Relaxed structures: SrAu4Sb

In SrAu4Sb, every Sr atom was replaced by Ca, Ba or La. Each began in the structure of SrAu4Sb, and the atoms and the lattice relaxed within its symmetry.

SrAu4Sb (F-43m), relaxed in AM05 (Quantum ESPRESSO):
{"group": "F-43m", "cell": {"a": 7.95}, "sites": [["Au", "16e", 0.1251, 0.1251, 0.6251], ["Sb", "4c", 0.25, 0.25, 0.25], ["Sr", "4a", 0, 0, 0]]}

SrAu4Sb (F-43m), relaxed in mBEEF (VASP):
{"group": "F-43m", "cell": {"a": 7.97}, "sites": [["Au", "16e", 0.125, 0.125, 0.625], ["Sb", "4c", 0.25, 0.25, 0.25], ["Sr", "4a", 0, 0, 0]]}

SrAu4Sb (F-43m), relaxed in HSE06 (our DFT code):
{"group": "F-43m", "cell": {"a": 8.048}, "sites": [["Au", "16e", 0.1252, 0.1252, 0.6252], ["Sb", "4c", 0.25, 0.25, 0.25], ["Sr", "4a", 0, 0, 0]]}

SrAu4Sb (F-43m), relaxed in optB88-vdW (CP2K):
{"group": "F-43m", "cell": {"a": 8.121}, "sites": [["Au", "16e", 0.1252, 0.1252, 0.6252], ["Sb", "4c", 0.25, 0.25, 0.25], ["Sr", "4a", 0, 0, 0]]}

CaAu4Sb (F-43m), unstable to distortion according to a learned potential, relaxed in HSE06 (our DFT code):
{"group": "F-43m", "cell": {"a": 7.953}, "sites": [["Au", "16e", 0.1253, 0.1253, 0.6253], ["Ca", "4a", 0, 0, 0], ["Sb", "4c", 0.25, 0.25, 0.25]]}

BaAu4Sb (F-43m), relaxed in HSE06 (our DFT code):
{"group": "F-43m", "cell": {"a": 8.167}, "sites": [["Au", "16e", 0.1249, 0.1249, 0.6249], ["Ba", "4a", 0, 0, 0], ["Sb", "4c", 0.25, 0.25, 0.25]]}

BaAu4Sb (F-43m), relaxed in optB88-vdW (CP2K):
{"group": "F-43m", "cell": {"a": 8.267}, "sites": [["Au", "16e", 0.1249, 0.1249, 0.6249], ["Ba", "4a", 0, 0, 0], ["Sb", "4c", 0.25, 0.25, 0.25]]}

LaAu4Sb (F-43m), relaxed in AM05 (Quantum ESPRESSO):
{"group": "F-43m", "cell": {"a": 7.954}, "sites": [["Au", "16e", 0.1249, 0.1249, 0.6249], ["La", "4a", 0, 0, 0], ["Sb", "4c", 0.25, 0.25, 0.25]]}

LaAu4Sb (F-43m), relaxed in mBEEF (VASP):
{"group": "F-43m", "cell": {"a": 7.964}, "sites": [["Au", "16e", 0.1248, 0.1248, 0.6248], ["La", "4a", 0, 0, 0], ["Sb", "4c", 0.25, 0.25, 0.25]]}

LaAu4Sb (F-43m), relaxed in HSE06 (our DFT code):
{"group": "F-43m", "cell": {"a": 8.048}, "sites": [["Au", "16e", 0.1248, 0.1248, 0.6248], ["La", "4a", 0, 0, 0], ["Sb", "4c", 0.25, 0.25, 0.25]]}

CaAu4Sb (F-43m), held on the lattice of SrAu4Sb, relaxed in PBEsol (our DFT code):
{"group": "F-43m", "cell": {"a": 7.954}, "sites": [["Au", "16e", 0.1253, 0.1253, 0.6253], ["Ca", "4a", 0, 0, 0], ["Sb", "4c", 0.25, 0.25, 0.25]]}

CaAu4Sb (F-43m), held on the lattice of SrAu4Sb, relaxed in HSE06 (our DFT code):
{"group": "F-43m", "cell": {"a": 8.047}, "sites": [["Au", "16e", 0.1254, 0.1254, 0.6254], ["Ca", "4a", 0, 0, 0], ["Sb", "4c", 0.25, 0.25, 0.25]]}
